Relaxed structures: Na3PSe4

In Na3PSe4, one P atom in 4 was replaced by Ge or Sb. All runs used one cell of 32 atoms, in which the atoms and the lattice relaxed.

Ge substituting for P in Na3PSe4 (P-421c), 1 in 4, relaxed in PBE (VASP):
{"group": "I-4", "cell": {"a": 10.432, "c": 14.857}, "sites": [["Ge", "2a", 0, 0, 0], ["Na", "4e", 0, 0, 0.2463], ["Na", "4f", 0, 0.5, 0.5023], ["Na", "8g", 0.2447, 0.2484, 0.9738], ["Na", "8g", 0.2473, 0.7492, 0.778], ["P", "2b", 0, 0, 0.5], ["P", "2c", 0, 0.5, 0.25], ["P", "2d", 0, 0.5, 0.75], ["Se", "8g", 0.0109, 0.8246, 0.4132], ["Se", "8g", 0.013, 0.6753, 0.1631], ["Se", "8g", 0.0143, 0.6757, 0.6636], ["Se", "8g", 0.0176, 0.813, 0.9082]]}

Sb substituting for P in Na3PSe4 (P-421c), 1 in 4, relaxed in PBE (VASP):
{"group": "I-4", "cell": {"a": 10.5, "c": 14.981}, "sites": [["Na", "4e", 0, 0, 0.2517], ["Na", "4f", 0, 0.5, 0.5016], ["Na", "8g", 0.2471, 0.7511, 0.5275], ["Na", "8g", 0.2486, 0.2497, 0.7235], ["P", "2b", 0, 0, 0.5], ["P", "2c", 0, 0.5, 0.25], ["P", "2d", 0, 0.5, 0.75], ["Sb", "2a", 0, 0, 0], ["Se", "8g", 0.0122, 0.6748, 0.664], ["Se", "8g", 0.0129, 0.6742, 0.1638], ["Se", "8g", 0.0132, 0.8256, 0.4139], ["Se", "8g", 0.015, 0.8042, 0.904]]}
